Crystal record: SnGe6Se2S3Te2 (Imm2)

SnGe6Se2S3Te2 was modelled from SnGe6Se5Te2 (Imm2; itself made from GeSe by substitution) by replacing 60% of the Se by S in an ordered pattern.

VASP relaxed the cell in r2SCAN, with PBE PAW potentials (S, Ge_d, Se, Sn_d, Te), a 500 eV cutoff, Gaussian smearing of 0.02 eV. That geometry also served for the hybrid HSE06 (VASP).

Computing times, on virtual CPUs of a shared Intel Xeon server
Method | k-points | One run
r2SCAN (VASP) | 6×6×6 | 4.1 min on 16 CPUs
MS-B86bl (VASP) | 6×6×6 | 4.8 min on 12 CPUs
HSE06 (VASP) | 4×4×4 | 64 min on 16 CPUs
One run is the wall time to compute the 14-atom cell from scratch, at fixed geometry with those k-points, plus any analysis of its bands, orbitals and charges, which differs between methods.

A machine-learned potential finds that this structure, once disturbed, distorts and gains at least 21 meV per atom. Spin-orbit coupling is left out of the properties listed below, though the crystal holds Te. The formation energy's elemental references include the S8 molecule.

The crystal is orthorhombic (Imm2). Its primitive cell in POSCAR format:
SnGe6Se2S3Te2
1.0
-3.9092 0 0
0 5.7506 0
1.9546 -2.8753 -15.3056
Ge S Se Sn Te
6 3 2 1 2
Direct
0.9985 0.9985 0.9969
0.4355 0.4355 0.871
0.8692 0.8692 0.7385
0.2888 0.2888 0.5775
0.7276 0.7276 0.4553
0.5813 0.5813 0.1626
0.2784 0.7784 0.5569
0.1325 0.6325 0.265
0.4203 0.9203 0.8406
0.7136 0.2136 0.4273
0.9912 0.4912 0.9824
0.15 0.15 0.3001
0.8518 0.3518 0.7036
0.5612 0.0612 0.1224

Property | r2SCAN | HSE06
Band gap (eV) | 0.06 | 0.23
Formation energy (eV/atom) | −0.120 | n/a
Volume per atom (Å³) | 24.58 | n/a

The r2SCAN gap is so narrow that the bands may be crossed or inverted. GAM in the program VASP has no result, as it relaxes the crystal to another structure. mBJ in the program VASP has no result, as it failed a test of convergence.

At 0 K, the machine-learned potential PET-OMat-S finds it unstable, with imaginary vibration at the zone centre (down to 114i cm⁻¹).